Trigonal Zr4Cr2CN from first principles

The starting structure is that of Zr2AlN (P6_3/mmc), with Al replaced by Cr and half of the N replaced by C in one ordered arrangement.

Structure relaxed by PBE in the program VASP. Relaxed separately: the machine-learned potential PET-OMat-S.

Computing times, on virtual CPUs of a shared server
Method | k-points | One run
PBE (VASP) | 14×14×3 | 3.5 min on 4 CPUs
PET-OMat-S | n/a | under 1 s on 1 CPU
One run is the wall time to compute the 8-atom cell from scratch, at fixed geometry with those k-points, plus any analysis of its bands, orbitals and charges, which differs between methods.

The density of states is a broadened average over interpolated bands, and can be 20% or more from the value at the Fermi level itself. The formation energy's elemental references include diamond-cubic C. The spins were started parallel, and another order may lie lower.

Property | PBE | PET-OMat-S
Formation energy (eV/atom) | −0.397 | −0.416
Spin moment per atom (μB) | 0.58 | n/a
Volume per atom (Å³) | 16.10 | 16.46
Bulk modulus (GPa) | n/a | 110
Density of states at E_F (states/eV per atom) | 0.68 | n/a

It has no band gap in PBE, and the states at the Fermi level are mainly Cr d and Zr d.

At 0 K, PET-OMat-S finds it unstable, with imaginary vibration in a supercell of 32 atoms (down to 68i cm⁻¹).

data_Zr4Cr2CN
_symmetry_space_group_name_H-M 'P-3m1'
_symmetry_Int_Tables_number 164
_cell_length_a 3.222
_cell_length_b 3.222
_cell_length_c 14.333
_cell_angle_alpha 90
_cell_angle_beta 90
_cell_angle_gamma 120
loop_
_atom_site_label
_atom_site_fract_x
_atom_site_fract_y
_atom_site_fract_z
C1 0 0 0.5
N1 0 0 0
Cr1 0.6667 0.3333 0.2477
Zr1 0.3333 0.6667 0.4065
Zr2 0.3333 0.6667 0.0929